Sn4MgZnO6 (Pm)

Sn4MgZnO6 was built from Sn2ZnO3 (Pmn21; itself made from SnO by substitution) by replacing 50% of the Zn by Mg in an ordered pattern.

The geometry is from HSE06 (VASP, 520 eV cutoff) under symmetry constraints. Single-point runs followed with the hybrid DD-RSH-CAM (VASP). Values from r2SCAN (VASP) follow a separate relaxation.

Computing times, on virtual CPUs of a shared Intel Xeon server
Method | k-points | One run
HSE06 (VASP) | 4×3×1 | 7.8 min on 6 CPUs
r2SCAN (VASP) | 8×6×2 | 4 min on 12 CPUs
DD-RSH-CAM (VASP) | 5×3×1 | 1.8 min on 12 CPUs
HSE06+BSE (VASP) | 9×6×2 | 45 min on 16 CPUs
One run is the wall time to compute the 12-atom cell from scratch, at fixed geometry with those k-points, plus any analysis of its bands, orbitals and charges, which differs between methods. One run of DD-RSH-CAM (VASP) leaves out the run for its permittivity. Semilocal runs correct the energies, forces and stresses of HSE06 (VASP) for a coarse k-mesh, and a single run's time leaves them out. The time of a method with +BSE in its name includes its semilocal bands and screening, but not the run whose gap it borrows.

The DD-RSH-CAM k-mesh misses a band edge, which was reached by a step of 0.20 eV along the r2SCAN bands. Optical values are for the mean permittivity over polarisations, from direct transitions, broadened by 0.1 eV or more, and lack excitons, local fields and phonons. They have a k-mesh of their own (12×10×4), which can leave them a few per cent off. For DD-RSH-CAM they come from the transitions of r2SCAN, all moved by the difference between the direct gaps, which can jump by a few tenths of an eV where that gap changes its k-point or its bands. For HSE06 they come from its own bands, often on a coarser mesh. The onset of absorption is not the band gap. In tests on known crystals, it was typically 23% too low in PBEsol and 8% too low in r2SCAN, but 9% too high with the hybrid HSE06. DD-RSH-CAM is a range-separated dielectric-dependent hybrid on PBE, with full exact exchange at short range and a share 1/ε∞ at long range. Its range is here the published mean, and isn't fitted. By the cell's electronic permittivity in PBEsol, 1/ε∞ is 16.5%. The HSE06 k-mesh is coarse, which can put its gap about 0.1 eV off.

The crystal is monoclinic (Pm). Its primitive cell in fractional coordinates:
a, b, c = 3.323, 4.948, 14.322 Å; α, β, γ = 90.09°, 90°, 90°
O 0 0.2378 0.2682
O 0.5 0.2304 0.1026
O 0 0.7688 0.6032
O 0.5 0.0643 0.4362
O 0 0.9442 0.9372
O 0.5 0.7687 0.7696
Mg 0.5 0.9757 0.0007
Zn 0 0.0055 0.4984
Sn 0 0.4619 0.1459
Sn 0.5 0.9788 0.2941
Sn 0 0.0278 0.7957
Sn 0.5 0.5359 0.6484

Band gap (eV): HSE06 gives 1.89, r2SCAN gives 1.45, DD-RSH-CAM gives 2.18
Formation energy (eV/atom): HSE06 gives −1.389, r2SCAN gives −1.501
Volume per atom (Å³): HSE06 gives 19.62, r2SCAN gives 19.06
Onset of strong absorption (10 per μm), in eV: HSE06 gives 2.46, r2SCAN gives 2.00, DD-RSH-CAM gives 2.60

In HSE06 the gap is indirect. PBEsol in the program VASP disagrees on the band gap, giving 0.86 eV. Local-orbital PBEsol+D3 in the program SIESTA has no result, as its relaxation didn't settle in 14 steps. mBJ in the program VASP has no result, as it failed a test of convergence.